Crystal record: Ag2HgZrSTe3 (Cm)

This crystal was derived from Ag2HgSnSTe3 (Cm) by replacing Sn by Zr.

r2SCAN: meta-GGA DFT (our DFT code), gave the structure
HSE06: hybrid DFT (VASP), at the r2SCAN geometry
PBEsol: plane-wave DFT (our DFT code), relaxed for itself
PET-OMAD-S: machine-learned potential, relaxed for itself

Computing times, on virtual CPUs of a shared AMD EPYC server
Method | k-points | One run
r2SCAN (our DFT code) | 6×6×6 | 3.9 min on 1 CPU
PBEsol (our DFT code) | 6×6×6 | 1.8 min on 1 CPU
r2SCAN+rVV10 (VASP) | 6×6×6 | not given
HSE06 (VASP) | 4×4×3 | not given
PET-OMAD-S | n/a | under 1 s on 1 CPU
One run is the wall time to compute the 8-atom cell from scratch, at fixed geometry with those k-points, plus any analysis of its bands, orbitals and charges, which differs between methods.

Spin-orbit coupling is left out of the properties listed below, though the crystal holds Hg and Te. The formation energy's elemental references include the S8 molecule.

Property | Method and value
Band gap (eV) | r2SCAN gives 0.35, HSE06 gives 0.80, PBEsol gives 0.06
Formation energy (eV/atom) | r2SCAN gives −0.459, PBEsol gives −0.313, PET-OMAD-S gives −0.307
Volume per atom (Å³) | r2SCAN gives 31.36, PBEsol gives 29.78, PET-OMAD-S gives 30.12
Bulk modulus (GPa) | PBEsol gives 32, PET-OMAD-S gives 39
Harmonic-mean electron mass (m_e) | r2SCAN gives 0.369
Harmonic-mean hole mass (m_e) | r2SCAN gives 0.51

In r2SCAN the gap is indirect; the conduction edge is mainly Zr d and Hg s.

At 0 K, r2SCAN finds no imaginary vibration at the zone centre, though PET-OMAD-S finds a vibration that is very soft or unstable.

Monoclinic, Cm (No. 8), with a = 8.895 Å, b = 8.976 Å, c = 7.621 Å, β = 124.4°
S 2a (0.868, 0, 0.752)
Ag 4b (0.017, 0.218, 0.999)
Zr 2a (0.002, 0, 0.556)
Te 2a (0.384, 0, 0.804), 4b (0.393, 0.265, 0.271)
Hg 2a (0.468, 0, 0.503)

Zr has 1 S at 2.38 and 3 Te at 2.78 to 2.80 Å; Ag has 1 S at 2.51 and 3 Te at 2.79 to 2.85 Å; Hg has 3 Te at 2.79 to 2.81 Å.